Relaxed structures: TaPd

In TaPd, one Pd atom in 16 was replaced by Be, Ca or Y. All runs used one cell of 32 atoms, in which the atoms and the lattice relaxed.

Be substituting for Pd in TaPd (P4/nmm), 1 in 16, relaxed in r2SCAN (our DFT code):
{"group": "I4mm", "cell": {"a": 9.279, "c": 12.078}, "sites": [["Be", "2a", 0, 0, 0.4344], ["Pd", "2a", 0, 0, 0.942], ["Pd", "4b", 0, 0.5, 0.4345], ["Pd", "8c", 0.249, 0.249, 0.9407], ["Pd", "8d", 0, 0.231, 0.3173], ["Pd", "8d", 0, 0.2459, 0.8081], ["Ta", "2a", 0, 0, 0.1903], ["Ta", "2a", 0, 0, 0.686], ["Ta", "4b", 0, 0.5, 0.2007], ["Ta", "8c", 0.2486, 0.2486, 0.1991], ["Ta", "8d", 0, 0.2507, 0.5515], ["Ta", "8d", 0, 0.2519, 0.0525]]}

Be substituting for Pd in TaPd (P4/nmm), 1 in 16, relaxed in PBEsol (our DFT code):
{"group": "I4mm", "cell": {"a": 9.251, "c": 11.952}, "sites": [["Be", "2a", 0, 0, 0.4341], ["Pd", "2a", 0, 0, 0.9417], ["Pd", "4b", 0, 0.5, 0.434], ["Pd", "8c", 0.2491, 0.2491, 0.9404], ["Pd", "8d", 0, 0.2305, 0.3176], ["Pd", "8d", 0, 0.2456, 0.8085], ["Ta", "2a", 0, 0, 0.1893], ["Ta", "2a", 0, 0, 0.6863], ["Ta", "4b", 0, 0.5, 0.2009], ["Ta", "8c", 0.2485, 0.2485, 0.199], ["Ta", "8d", 0, 0.2507, 0.5519], ["Ta", "8d", 0, 0.2522, 0.0524]]}

Be substituting for Pd in TaPd (P4/nmm), 1 in 16, relaxed in SG4 (VASP):
{"group": "I4mm", "cell": {"a": 9.248, "c": 11.971}, "sites": [["Be", "2a", 0, 0, 0.4332], ["Pd", "2a", 0, 0, 0.9413], ["Pd", "4b", 0, 0.5, 0.4339], ["Pd", "8c", 0.2491, 0.2491, 0.9401], ["Pd", "8d", 0, 0.2309, 0.3177], ["Pd", "8d", 0, 0.2459, 0.809], ["Ta", "2a", 0, 0, 0.1894], ["Ta", "2a", 0, 0, 0.6875], ["Ta", "4b", 0, 0.5, 0.2009], ["Ta", "8c", 0.2485, 0.2485, 0.199], ["Ta", "8d", 0, 0.2505, 0.5519], ["Ta", "8d", 0, 0.2521, 0.0522]]}

Be substituting for Pd in TaPd (P4/nmm), 1 in 16, relaxed in HSE06 (our DFT code):
{"group": "I4mm", "cell": {"a": 9.257, "c": 12.101}, "sites": [["Be", "2a", 0, 0, 0.432], ["Pd", "2a", 0, 0, 0.9415], ["Pd", "4b", 0, 0.5, 0.4347], ["Pd", "8c", 0.249, 0.249, 0.9408], ["Pd", "8d", 0, 0.2313, 0.3174], ["Pd", "8d", 0, 0.2465, 0.8083], ["Ta", "2a", 0, 0, 0.1909], ["Ta", "2a", 0, 0, 0.6875], ["Ta", "4b", 0, 0.5, 0.2007], ["Ta", "8c", 0.2487, 0.2487, 0.1995], ["Ta", "8d", 0, 0.2508, 0.5511], ["Ta", "8d", 0, 0.2516, 0.0521]]}

Ca substituting for Pd in TaPd (P4/nmm), 1 in 16, relaxed in r2SCAN (our DFT code):
{"group": "I4mm", "cell": {"a": 9.321, "c": 12.312}, "sites": [["Ca", "2a", 0, 0, 0.4229], ["Pd", "2a", 0, 0, 0.9373], ["Pd", "4b", 0, 0.5, 0.4407], ["Pd", "8c", 0.2477, 0.2477, 0.4425], ["Pd", "8d", 0, 0.2512, 0.8104], ["Pd", "8d", 0, 0.2561, 0.3074], ["Ta", "2a", 0, 0, 0.1803], ["Ta", "2a", 0, 0, 0.6957], ["Ta", "4b", 0, 0.5, 0.1957], ["Ta", "8c", 0.2479, 0.2479, 0.1993], ["Ta", "8d", 0, 0.2497, 0.05], ["Ta", "8d", 0, 0.2599, 0.5632]]}

Ca substituting for Pd in TaPd (P4/nmm), 1 in 16, relaxed in PBEsol (our DFT code):
{"group": "I4mm", "cell": {"a": 9.299, "c": 12.143}, "sites": [["Ca", "2a", 0, 0, 0.4235], ["Pd", "2a", 0, 0, 0.9371], ["Pd", "4b", 0, 0.5, 0.4402], ["Pd", "8c", 0.2476, 0.2476, 0.442], ["Pd", "8d", 0, 0.2512, 0.811], ["Pd", "8d", 0, 0.2561, 0.3078], ["Ta", "2a", 0, 0, 0.1806], ["Ta", "2a", 0, 0, 0.6958], ["Ta", "4b", 0, 0.5, 0.1957], ["Ta", "8c", 0.2481, 0.2481, 0.1991], ["Ta", "8d", 0, 0.2499, 0.0503], ["Ta", "8d", 0, 0.2589, 0.5627]]}

Ca substituting for Pd in TaPd (P4/nmm), 1 in 16, relaxed in SG4 (VASP):
{"group": "I4mm", "cell": {"a": 9.3, "c": 12.159}, "sites": [["Ca", "2a", 0, 0, 0.4229], ["Pd", "2a", 0, 0, 0.9369], ["Pd", "4b", 0, 0.5, 0.44], ["Pd", "8c", 0.2477, 0.2477, 0.4416], ["Pd", "8d", 0, 0.2513, 0.8112], ["Pd", "8d", 0, 0.2563, 0.3081], ["Ta", "2a", 0, 0, 0.1806], ["Ta", "2a", 0, 0, 0.696], ["Ta", "4b", 0, 0.5, 0.1959], ["Ta", "8c", 0.2481, 0.2481, 0.1993], ["Ta", "8d", 0, 0.25, 0.0501], ["Ta", "8d", 0, 0.2587, 0.5624]]}

Ca substituting for Pd in TaPd (P4/nmm), 1 in 16, relaxed in HSE06 (our DFT code):
{"group": "I4mm", "cell": {"a": 9.297, "c": 12.359}, "sites": [["Ca", "2a", 0, 0, 0.4175], ["Pd", "2a", 0, 0, 0.938], ["Pd", "4b", 0, 0.5, 0.4413], ["Pd", "8c", 0.2476, 0.2476, 0.4431], ["Pd", "8d", 0, 0.2515, 0.8103], ["Pd", "8d", 0, 0.257, 0.3079], ["Ta", "2a", 0, 0, 0.1785], ["Ta", "2a", 0, 0, 0.6958], ["Ta", "4b", 0, 0.5, 0.1966], ["Ta", "8c", 0.2483, 0.2483, 0.2007], ["Ta", "8d", 0, 0.2502, 0.0492], ["Ta", "8d", 0, 0.2574, 0.5624]]}

Y substituting for Pd in TaPd (P4/nmm), 1 in 16, relaxed in r2SCAN (our DFT code):
{"group": "I4mm", "cell": {"a": 9.334, "c": 12.301}, "sites": [["Pd", "2a", 0, 0, 0.9362], ["Pd", "4b", 0, 0.5, 0.4406], ["Pd", "8c", 0.2488, 0.2488, 0.4417], ["Pd", "8d", 0, 0.2516, 0.8098], ["Pd", "8d", 0, 0.2567, 0.3073], ["Ta", "2a", 0, 0, 0.1818], ["Ta", "2a", 0, 0, 0.6938], ["Ta", "4b", 0, 0.5, 0.1937], ["Ta", "8c", 0.2474, 0.2474, 0.1989], ["Ta", "8d", 0, 0.2489, 0.05], ["Ta", "8d", 0, 0.2616, 0.5646], ["Y", "2a", 0, 0, 0.4301]]}

Y substituting for Pd in TaPd (P4/nmm), 1 in 16, relaxed in PBEsol (our DFT code):
{"group": "I4mm", "cell": {"a": 9.309, "c": 12.133}, "sites": [["Pd", "2a", 0, 0, 0.9362], ["Pd", "4b", 0, 0.5, 0.4405], ["Pd", "8c", 0.2484, 0.2484, 0.4413], ["Pd", "8d", 0, 0.2517, 0.8106], ["Pd", "8d", 0, 0.2576, 0.3076], ["Ta", "2a", 0, 0, 0.1823], ["Ta", "2a", 0, 0, 0.6943], ["Ta", "4b", 0, 0.5, 0.1934], ["Ta", "8c", 0.2476, 0.2476, 0.199], ["Ta", "8d", 0, 0.2491, 0.0503], ["Ta", "8d", 0, 0.2597, 0.5637], ["Y", "2a", 0, 0, 0.4293]]}

Y substituting for Pd in TaPd (P4/nmm), 1 in 16, relaxed in SG4 (VASP):
{"group": "I4mm", "cell": {"a": 9.31, "c": 12.144}, "sites": [["Pd", "2a", 0, 0, 0.9361], ["Pd", "4b", 0, 0.5, 0.4402], ["Pd", "8c", 0.2484, 0.2484, 0.441], ["Pd", "8d", 0, 0.2517, 0.8108], ["Pd", "8d", 0, 0.2576, 0.3081], ["Ta", "2a", 0, 0, 0.1825], ["Ta", "2a", 0, 0, 0.6943], ["Ta", "4b", 0, 0.5, 0.1938], ["Ta", "8c", 0.2475, 0.2475, 0.1991], ["Ta", "8d", 0, 0.2492, 0.0502], ["Ta", "8d", 0, 0.2596, 0.5634], ["Y", "2a", 0, 0, 0.4288]]}

Y substituting for Pd in TaPd (P4/nmm), 1 in 16, relaxed in HSE06 (our DFT code):
{"group": "I4mm", "cell": {"a": 9.311, "c": 12.348}, "sites": [["Pd", "2a", 0, 0, 0.9364], ["Pd", "4b", 0, 0.5, 0.4402], ["Pd", "8c", 0.2496, 0.2496, 0.4413], ["Pd", "8d", 0, 0.2515, 0.8094], ["Pd", "8d", 0, 0.255, 0.3077], ["Ta", "2a", 0, 0, 0.1818], ["Ta", "2a", 0, 0, 0.693], ["Ta", "4b", 0, 0.5, 0.1947], ["Ta", "8c", 0.2472, 0.2472, 0.199], ["Ta", "8d", 0, 0.2488, 0.0491], ["Ta", "8d", 0, 0.2634, 0.5653], ["Y", "2a", 0, 0, 0.4319]]}
